Relaxed structures: ScInN2

Biaxial strain was applied to ScInN2 in the (001) plane. Positive strain is tensile. The atoms and the rest of the lattice relaxed, so that the only stress is the imposed one.

ScInN2 (P-4m2), relaxed in LDA (CP2K):
{"group": "P-4m2", "cell": {"a": 3.477, "c": 4.804}, "sites": [["In", "1c", 0.5, 0.5, 0.5], ["N", "2g", 0, 0.5, 0.2353], ["Sc", "1a", 0, 0, 0]]}

ScInN2 (P-4m2), -2% biaxial strain in the (001) plane, relaxed in PBEsol (Quantum ESPRESSO):
{"group": "P-4m2", "cell": {"a": 3.424, "c": 4.971}, "sites": [["In", "1c", 0.5, 0.5, 0.5], ["N", "2g", 0, 0.5, 0.2376], ["Sc", "1a", 0, 0, 0]]}

ScInN2 (P-4m2), -2% biaxial strain in the (001) plane, relaxed in LDA (CP2K):
{"group": "P-4m2", "cell": {"a": 3.408, "c": 4.941}, "sites": [["In", "1c", 0.5, 0.5, 0.5], ["N", "2g", 0, 0.5, 0.2362], ["Sc", "1a", 0, 0, 0]]}

ScInN2 (P-4m2), -1% biaxial strain in the (001) plane, relaxed in PBEsol (Quantum ESPRESSO):
{"group": "P-4m2", "cell": {"a": 3.459, "c": 4.904}, "sites": [["In", "1c", 0.5, 0.5, 0.5], ["N", "2g", 0, 0.5, 0.2371], ["Sc", "1a", 0, 0, 0]]}

ScInN2 (P-4m2), -1% biaxial strain in the (001) plane, relaxed in LDA (CP2K):
{"group": "P-4m2", "cell": {"a": 3.442, "c": 4.874}, "sites": [["In", "1c", 0.5, 0.5, 0.5], ["N", "2g", 0, 0.5, 0.2358], ["Sc", "1a", 0, 0, 0]]}

ScInN2 (P-4m2), +1% biaxial strain in the (001) plane, relaxed in PBEsol (Quantum ESPRESSO):
{"group": "P-4m2", "cell": {"a": 3.529, "c": 4.761}, "sites": [["In", "1c", 0.5, 0.5, 0.5], ["N", "2g", 0, 0.5, 0.2362], ["Sc", "1a", 0, 0, 0]]}

ScInN2 (P-4m2), +1% biaxial strain in the (001) plane, relaxed in LDA (CP2K):
{"group": "P-4m2", "cell": {"a": 3.512, "c": 4.731}, "sites": [["In", "1c", 0.5, 0.5, 0.5], ["N", "2g", 0, 0.5, 0.2347], ["Sc", "1a", 0, 0, 0]]}

ScInN2 (P-4m2), +2% biaxial strain in the (001) plane, relaxed in PBEsol (Quantum ESPRESSO):
{"group": "P-4m2", "cell": {"a": 3.564, "c": 4.684}, "sites": [["In", "1c", 0.5, 0.5, 0.5], ["N", "2g", 0, 0.5, 0.2356], ["Sc", "1a", 0, 0, 0]]}

ScInN2 (P-4m2), +2% biaxial strain in the (001) plane, relaxed in LDA (CP2K):
{"group": "P-4m2", "cell": {"a": 3.547, "c": 4.654}, "sites": [["In", "1c", 0.5, 0.5, 0.5], ["N", "2g", 0, 0.5, 0.2342], ["Sc", "1a", 0, 0, 0]]}

ScInN2 (P-4m2), +2% biaxial strain in the (001) plane, other dimensions held, relaxed in PBEsol (Quantum ESPRESSO):
{"group": "P-4m2", "cell": {"a": 3.564, "c": 4.835}, "sites": [["In", "1c", 0.5, 0.5, 0.5], ["N", "2g", 0, 0.5, 0.2358], ["Sc", "1a", 0, 0, 0]]}

ScInN2 (P-4m2), +2% biaxial strain in the (001) plane, other dimensions held, relaxed in LDA (CP2K):
{"group": "P-4m2", "cell": {"a": 3.547, "c": 4.804}, "sites": [["In", "1c", 0.5, 0.5, 0.5], ["N", "2g", 0, 0.5, 0.2344], ["Sc", "1a", 0, 0, 0]]}
